Relaxed structures: SrTiN2

The outermost plane of Ti on both faces of a (100) film of SrTiN2 was replaced by Ge, Zr or Hf. The film has 20 atoms in its cell. They relaxed, at the in-plane lattice that an earlier step gave it.

A (100) film of SrTiN2, about 10 Å thick, relaxed in PBEsol (Quantum ESPRESSO):
20
Lattice="3.8547 0 0 0 7.6462 0 0 0 20.7096" pbc="T T F"
N 0 0.004 6.446
Ti 1.927 6.899 6.561
Sr 1.927 2.662 6.65
N 1.927 5.132 6.78
N 0 2.49 8.35
Ti 0 0.639 8.36
Sr 0 5.086 8.444
N 1.927 7.622 8.397
N 0 0.055 10.355
Sr 1.927 2.588 10.355
N 1.927 5.192 10.355
Ti 1.927 7.004 10.355
Ti 0 0.639 12.349
Sr 0 5.086 12.266
N 1.927 7.622 12.313
N 0 2.49 12.36
N 1.927 5.132 13.93
Sr 1.927 2.662 14.059
Ti 1.927 6.899 14.149
N 0 0.004 14.263

A (100) film of SrTiN2, about 10 Å thick, with Ge for the outermost Ti, relaxed in PBEsol (Quantum ESPRESSO):
20
Lattice="3.8547 0 0 0 7.6462 0 0 0 20.8131" pbc="T T F"
Ge 1.927 6.778 6.645
N 0 7.587 6.564
Sr 1.927 2.624 6.68
N 1.927 5.004 6.784
N 1.927 0.069 8.432
N 0 2.54 8.437
Sr 0 5.115 8.44
Ti 0 0.706 8.486
N 0 0.095 10.407
Sr 1.927 2.686 10.407
N 1.927 5.245 10.407
Ti 1.927 7.035 10.407
Ti 0 0.706 12.328
N 1.927 0.069 12.381
N 0 2.54 12.376
Sr 0 5.115 12.373
N 1.927 5.004 14.029
Sr 1.927 2.624 14.133
Ge 1.927 6.778 14.168
N 0 7.587 14.25

A (100) film of SrTiN2, about 10 Å thick, with Zr for the outermost Ti, relaxed in PBEsol (Quantum ESPRESSO):
20
Lattice="3.8547 0 0 0 7.6462 0 0 0 20.8131" pbc="T T F"
N 0 0.225 6.405
Zr 1.927 6.916 6.436
Sr 1.927 2.61 6.692
N 1.927 5.015 6.808
Ti 0 0.651 8.426
N 1.927 7.614 8.432
N 0 2.479 8.468
Sr 0 5.033 8.507
N 0 0.055 10.407
Sr 1.927 2.578 10.407
N 1.927 5.191 10.407
Ti 1.927 6.997 10.407
N 0 2.479 12.345
Sr 0 5.033 12.306
Ti 0 0.651 12.387
N 1.927 7.614 12.381
N 1.927 5.015 14.005
Sr 1.927 2.61 14.121
N 0 0.225 14.408
Zr 1.927 6.916 14.377

A (100) film of SrTiN2, about 10 Å thick, with Hf for the outermost Ti, relaxed in PBEsol (Quantum ESPRESSO):
20
Lattice="3.8547 0 0 0 7.6462 0 0 0 20.8131" pbc="T T F"
N 0 0.191 6.399
Hf 1.927 6.922 6.463
Sr 1.927 2.629 6.675
N 1.927 5.008 6.818
Ti 0 0.654 8.431
N 1.927 7.612 8.428
N 0 2.477 8.465
Sr 0 5.031 8.494
N 0 0.07 10.407
Sr 1.927 2.59 10.407
N 1.927 5.198 10.407
Ti 1.927 6.998 10.407
N 0 2.477 12.349
Sr 0 5.031 12.319
Ti 0 0.654 12.382
N 1.927 7.612 12.385
N 1.927 5.008 13.995
Sr 1.927 2.629 14.138
Hf 1.927 6.922 14.35
N 0 0.191 14.414
